Relaxed structures: Hf3Ta2C5

The amount of B in Hf3Ta2C5 was varied, by putting it in place of one C atom (next to 2 Hf and 4 Ta) in cells of 20 and 10 atoms. In each cell the atoms and the lattice relaxed.

B substituting for C (next to 2 Hf and 4 Ta) in Hf3Ta2C5 (Immm), 10% B, relaxed in PBEsol (GPAW):
20
Lattice="3.2191 4.5571 0 3.2182 -4.5565 0 -1.6096 -2.2786 -8.0554" pbc="T T T"
Hf 1.606 -6.827 -8.05
Hf 1.612 -2.286 -8.05
C 0 -2.278 -6.386
C 3.218 -2.278 -6.386
Hf 0.017 -0.001 -6.44
Hf 3.202 0.001 -6.44
B 1.609 -4.557 -4.782
Ta 1.609 -2.263 -4.829
C 1.609 0 -4.787
Ta 1.61 2.263 -4.829
C 3.218 -2.278 -3.265
C 3.219 2.279 -3.263
Ta 0.013 -0.002 -3.213
Ta 3.205 0.002 -3.213
C 1.609 0 -1.666
C 4.828 0 -1.662
Hf 1.611 -2.285 -1.636
Hf 4.826 -2.271 -1.636
C 3.218 -2.278 -0.012
C 3.219 2.279 -0.008

B substituting for C (next to 2 Hf and 4 Ta) in Hf3Ta2C5 (Immm), 20% B, relaxed in PBEsol (GPAW):
10
Lattice="-3.2288 0 0 0 4.5664 0 1.6144 -2.2832 -8.0843" pbc="T T T"
Hf -1.614 2.283 -8.074
Hf 0 0 -6.492
C 0 2.283 -6.413
B -1.614 0 -4.8
Ta -1.614 2.283 -4.845
C 0 2.283 -3.272
Ta 0 0 -3.204
C -1.614 0 -1.661
Hf -1.614 2.283 -1.646
C 0 2.283 -0.015
